Relaxed structures: HgPbSTe

In HgPbSTe, every Hg atom was replaced by Mn or Sn. Each began in the structure of HgPbSTe, and the atoms and the lattice relaxed within its symmetry.

SnPbSTe (R3m), unstable to distortion according to a learned potential, relaxed in PBEsol (VASP):
{"group": "R3m", "cell": {"a": 5.192, "c": 16.107}, "sites": [["Pb", "3a", 0, 0, 0.5325], ["S", "3a", 0, 0, 0.8575], ["Sn", "3a", 0, 0, 0.0167], ["Te", "3a", 0, 0, 0.3434]]}

SnPbSTe (R3m), held on the lattice of HgPbSTe, relaxed in PBEsol (VASP):
{"group": "R3m", "cell": {"a": 4.796, "c": 18.693}, "sites": [["Pb", "3a", 0, 0, 0.53], ["S", "3a", 0, 0, 0.8627], ["Sn", "3a", 0, 0, 0.0005], ["Te", "3a", 0, 0, 0.3569]]}
